Computed properties of SrPdIn2Ga2 (Cmc21)

This crystal was built from SrPdIn4 (Cmcm) by replacing 50% of the In by Ga in an ordered pattern.

We optimised the atoms and lattice with plane-wave r2SCAN, keeping the symmetry. For comparison we relaxed it with PBEsol and the machine-learned potential PET-OMat-S.

Computing times, on virtual CPUs of a shared AMD EPYC server
Method | k-points | One run
r2SCAN | 7×5×7 | 3 min on 1 CPU
PBEsol | 7×5×7 | 2 min on 1 CPU
r2SCAN+SOC | 7×5×7 | 2.1 min on 4 CPUs
HSE12s | 7×5×7 | 84 s on 12 CPUs
HSE06 | 7×5×7 | 88 s on 12 CPUs
PET-OMat-S | n/a | under 1 s on 1 CPU
One run is the wall time to compute the 12-atom cell from scratch, at fixed geometry with those k-points, plus any analysis of its bands, orbitals and charges, which differs between methods.

The density of states is a broadened average over interpolated bands, and can be 20% or more from the value at the Fermi level itself.

Formation energy (eV/atom): r2SCAN gives −0.488, PBEsol gives −0.467, PET-OMat-S gives −0.442
Volume per atom (Å³): r2SCAN gives 22.39, PBEsol gives 21.75, PET-OMat-S gives 23.14
Bulk modulus (GPa): r2SCAN gives 57, PBEsol gives 59, PET-OMat-S gives 48
Density of states within 0.4 eV of E_F (states/eV per atom): r2SCAN gives 0.37, PBEsol gives 0.38

It has no band gap in r2SCAN. It has none in HSE12s or HSE06 either.

At 0 K, PBEsol finds no imaginary vibration at the zone centre, though PET-OMat-S finds a vibration that is very soft or unstable. Its r2SCAN energy of mixing from SrPdIn4 and SrPdGa4 in the Cmcm structure is +36 meV/atom.

data_SrPdIn2Ga2
_symmetry_space_group_name_H-M 'Cmc21'
_symmetry_Int_Tables_number 36
_cell_length_a 4.435
_cell_length_b 16.901
_cell_length_c 7.17
_cell_angle_alpha 90
_cell_angle_beta 90
_cell_angle_gamma 90
loop_
_atom_site_label
_atom_site_fract_x
_atom_site_fract_y
_atom_site_fract_z
Sr1 0 0.6235 0.2306
Pd1 0 0.2752 0.2606
Ga1 0 0.0026 0.9959
In1 0 0.4336 0.2544
Ga2 0 0.1971 0.9507
In2 0 0.1752 0.5577